Relaxed structures: PdNiGeSi

In PdNiGeSi, every Pd atom was replaced by Co, Ir or Pt. Each began in the structure of PdNiGeSi, and the atoms and the lattice relaxed within its symmetry.

PdNiGeSi (Pmc21), relaxed in r2SCAN (our DFT code):
{"group": "Pmc2_1", "cell": {"a": 3.444, "b": 6.007, "c": 5.428}, "sites": [["Ge", "2a", 0, 0.3102, 0.1778], ["Ni", "2a", 0, 0.0508, 0.5053], ["Pd", "2b", 0.5, 0.4277, 0.5054], ["Si", "2b", 0.5, 0.1446, 0.8115]]}

PdNiGeSi (Pmc21), relaxed in AM05 (VASP):
{"group": "Pmc2_1", "cell": {"a": 3.426, "b": 5.943, "c": 5.403}, "sites": [["Ge", "2a", 0, 0.3113, 0.1755], ["Ni", "2a", 0, 0.0549, 0.5087], ["Pd", "2b", 0.5, 0.4264, 0.5027], ["Si", "2b", 0.5, 0.143, 0.8131]]}

PdNiGeSi (Pmc21), relaxed in OFR2 (VASP):
{"group": "Pmc2_1", "cell": {"a": 3.441, "b": 5.977, "c": 5.416}, "sites": [["Ge", "2a", 0, 0.3114, 0.1786], ["Ni", "2a", 0, 0.0513, 0.5059], ["Pd", "2b", 0.5, 0.4281, 0.5042], ["Si", "2b", 0.5, 0.1448, 0.8113]]}

PdNiGeSi (Pmc21), relaxed in r2SCAN+rVV10 (our DFT code):
{"group": "Pmc2_1", "cell": {"a": 3.433, "b": 5.985, "c": 5.415}, "sites": [["Ge", "2a", 0, 0.3102, 0.1772], ["Ni", "2a", 0, 0.0518, 0.506], ["Pd", "2b", 0.5, 0.4276, 0.5046], ["Si", "2b", 0.5, 0.1447, 0.8122]]}

PdNiGeSi (Pmc21), relaxed in HISS (our DFT code):
{"group": "Pmc2_1", "cell": {"a": 3.316, "b": 6.006, "c": 5.511}, "sites": [["Ge", "2a", 0, 0.3049, 0.1788], ["Ni", "2a", 0, 0.0517, 0.5042], ["Pd", "2b", 0.5, 0.4278, 0.506], ["Si", "2b", 0.5, 0.1484, 0.811]]}

PdNiGeSi (Pmc21), relaxed in HSE06 (our DFT code):
{"group": "Pmc2_1", "cell": {"a": 3.345, "b": 6.02, "c": 5.528}, "sites": [["Ge", "2a", 0, 0.3065, 0.179], ["Ni", "2a", 0, 0.0518, 0.5046], ["Pd", "2b", 0.5, 0.4274, 0.5058], ["Si", "2b", 0.5, 0.148, 0.8105]]}

CoNiGeSi (Pmc21), relaxed in r2SCAN (our DFT code):
{"group": "Pmc2_1", "cell": {"a": 3.309, "b": 5.796, "c": 5.172}, "sites": [["Co", "2b", 0.5, 0.4452, 0.4953], ["Ge", "2a", 0, 0.3338, 0.1863], ["Ni", "2a", 0, 0.0544, 0.5063], ["Si", "2b", 0.5, 0.1783, 0.8121]]}

CoNiGeSi (Pmc21), relaxed in r2SCAN+rVV10 (our DFT code):
{"group": "Pmc2_1", "cell": {"a": 3.296, "b": 5.778, "c": 5.166}, "sites": [["Co", "2b", 0.5, 0.4445, 0.495], ["Ge", "2a", 0, 0.3338, 0.1859], ["Ni", "2a", 0, 0.055, 0.5066], ["Si", "2b", 0.5, 0.1781, 0.8125]]}

CoNiGeSi (Pmc21), relaxed in HISS (our DFT code):
{"group": "Pmc2_1", "cell": {"a": 3.265, "b": 5.73, "c": 5.139}, "sites": [["Co", "2b", 0.5, 0.4494, 0.4952], ["Ge", "2a", 0, 0.3341, 0.1861], ["Ni", "2a", 0, 0.0587, 0.5074], ["Si", "2b", 0.5, 0.1802, 0.8113]]}

CoNiGeSi (Pmc21), relaxed in HSE06 (our DFT code):
{"group": "Pmc2_1", "cell": {"a": 3.298, "b": 5.759, "c": 5.16}, "sites": [["Co", "2b", 0.5, 0.4481, 0.495], ["Ge", "2a", 0, 0.3351, 0.1864], ["Ni", "2a", 0, 0.0577, 0.5073], ["Si", "2b", 0.5, 0.1788, 0.8113]]}

IrNiGeSi (Pmc21), relaxed in r2SCAN (our DFT code):
{"group": "Pmc2_1", "cell": {"a": 3.433, "b": 5.952, "c": 5.418}, "sites": [["Ge", "2a", 0, 0.3156, 0.1813], ["Ir", "2b", 0.5, 0.436, 0.5001], ["Ni", "2a", 0, 0.0479, 0.5012], ["Si", "2b", 0.5, 0.1651, 0.8175]]}

IrNiGeSi (Pmc21), relaxed in r2SCAN+rVV10 (our DFT code):
{"group": "Pmc2_1", "cell": {"a": 3.419, "b": 5.934, "c": 5.408}, "sites": [["Ge", "2a", 0, 0.3151, 0.1807], ["Ir", "2b", 0.5, 0.4355, 0.4996], ["Ni", "2a", 0, 0.0489, 0.502], ["Si", "2b", 0.5, 0.1645, 0.8177]]}

IrNiGeSi (Pmc21), relaxed in HISS (our DFT code):
{"group": "Pmc2_1", "cell": {"a": 3.328, "b": 5.964, "c": 5.435}, "sites": [["Ge", "2a", 0, 0.3119, 0.1805], ["Ir", "2b", 0.5, 0.4352, 0.5013], ["Ni", "2a", 0, 0.0471, 0.499], ["Si", "2b", 0.5, 0.1703, 0.8192]]}

IrNiGeSi (Pmc21), relaxed in HSE06 (our DFT code):
{"group": "Pmc2_1", "cell": {"a": 3.393, "b": 5.952, "c": 5.427}, "sites": [["Ge", "2a", 0, 0.3148, 0.1812], ["Ir", "2b", 0.5, 0.4357, 0.5003], ["Ni", "2a", 0, 0.0484, 0.5006], ["Si", "2b", 0.5, 0.1671, 0.8179]]}

PtNiGeSi (Pmc21), relaxed in r2SCAN (our DFT code):
{"group": "Pmc2_1", "cell": {"a": 3.52, "b": 5.937, "c": 5.436}, "sites": [["Ge", "2a", 0, 0.3147, 0.1779], ["Ni", "2a", 0, 0.0471, 0.5021], ["Pt", "2b", 0.5, 0.4247, 0.509], ["Si", "2b", 0.5, 0.1416, 0.8111]]}

PtNiGeSi (Pmc21), relaxed in AM05 (VASP):
{"group": "Pmc2_1", "cell": {"a": 3.508, "b": 5.878, "c": 5.4}, "sites": [["Ge", "2a", 0, 0.3152, 0.1749], ["Ni", "2a", 0, 0.0521, 0.5065], ["Pt", "2b", 0.5, 0.4237, 0.5057], ["Si", "2b", 0.5, 0.1386, 0.8129]]}

PtNiGeSi (Pmc21), relaxed in OFR2 (VASP):
{"group": "Pmc2_1", "cell": {"a": 3.512, "b": 5.923, "c": 5.425}, "sites": [["Ge", "2a", 0, 0.3149, 0.1784], ["Ni", "2a", 0, 0.0477, 0.5031], ["Pt", "2b", 0.5, 0.4251, 0.5077], ["Si", "2b", 0.5, 0.1414, 0.8108]]}

PtNiGeSi (Pmc21), relaxed in r2SCAN+rVV10 (our DFT code):
{"group": "Pmc2_1", "cell": {"a": 3.509, "b": 5.914, "c": 5.421}, "sites": [["Ge", "2a", 0, 0.3145, 0.1771], ["Ni", "2a", 0, 0.0483, 0.503], ["Pt", "2b", 0.5, 0.4247, 0.508], ["Si", "2b", 0.5, 0.1414, 0.8119]]}

PtNiGeSi (Pmc21), relaxed in HISS (our DFT code):
{"group": "Pmc2_1", "cell": {"a": 3.459, "b": 5.881, "c": 5.447}, "sites": [["Ge", "2a", 0, 0.3134, 0.1773], ["Ni", "2a", 0, 0.0482, 0.5016], ["Pt", "2b", 0.5, 0.4224, 0.509], ["Si", "2b", 0.5, 0.1415, 0.8121]]}

PtNiGeSi (Pmc21), relaxed in HSE06 (our DFT code):
{"group": "Pmc2_1", "cell": {"a": 3.481, "b": 5.911, "c": 5.471}, "sites": [["Ge", "2a", 0, 0.3146, 0.1778], ["Ni", "2a", 0, 0.048, 0.5022], ["Pt", "2b", 0.5, 0.4221, 0.5088], ["Si", "2b", 0.5, 0.1408, 0.8112]]}

CoNiGeSi (Pmc21), held on the lattice of PdNiGeSi, relaxed in r2SCAN (our DFT code):
{"group": "Pmc2_1", "cell": {"a": 3.444, "b": 6.008, "c": 5.428}, "sites": [["Co", "2b", 0.5, 0.4513, 0.5008], ["Ge", "2a", 0, 0.3347, 0.1919], ["Ni", "2a", 0, 0.0503, 0.5003], ["Si", "2b", 0.5, 0.1806, 0.8069]]}

CoNiGeSi (Pmc21), held on the lattice of PdNiGeSi, relaxed in PBEsol (our DFT code):
{"group": "Pmc2_1", "cell": {"a": 3.436, "b": 5.953, "c": 5.411}, "sites": [["Co", "2b", 0.5, 0.4478, 0.4983], ["Ge", "2a", 0, 0.3369, 0.1925], ["Ni", "2a", 0, 0.0521, 0.5026], ["Si", "2b", 0.5, 0.1779, 0.8066]]}

CoNiGeSi (Pmc21), held on the lattice of PdNiGeSi, relaxed in r2SCAN+rVV10 (our DFT code):
{"group": "Pmc2_1", "cell": {"a": 3.433, "b": 5.985, "c": 5.414}, "sites": [["Co", "2b", 0.5, 0.4504, 0.5002], ["Ge", "2a", 0, 0.3348, 0.1915], ["Ni", "2a", 0, 0.051, 0.5009], ["Si", "2b", 0.5, 0.1801, 0.8074]]}

CoNiGeSi (Pmc21), held on the lattice of PdNiGeSi, relaxed in HISS (our DFT code):
{"group": "Pmc2_1", "cell": {"a": 3.316, "b": 6.006, "c": 5.512}, "sites": [["Co", "2b", 0.5, 0.4556, 0.5026], ["Ge", "2a", 0, 0.3308, 0.1913], ["Ni", "2a", 0, 0.0567, 0.5], ["Si", "2b", 0.5, 0.1855, 0.8062]]}

CoNiGeSi (Pmc21), held on the lattice of PdNiGeSi, relaxed in HSE06 (our DFT code):
{"group": "Pmc2_1", "cell": {"a": 3.346, "b": 6.02, "c": 5.527}, "sites": [["Co", "2b", 0.5, 0.4523, 0.5021], ["Ge", "2a", 0, 0.3322, 0.1915], ["Ni", "2a", 0, 0.0554, 0.4999], ["Si", "2b", 0.5, 0.184, 0.8064]]}
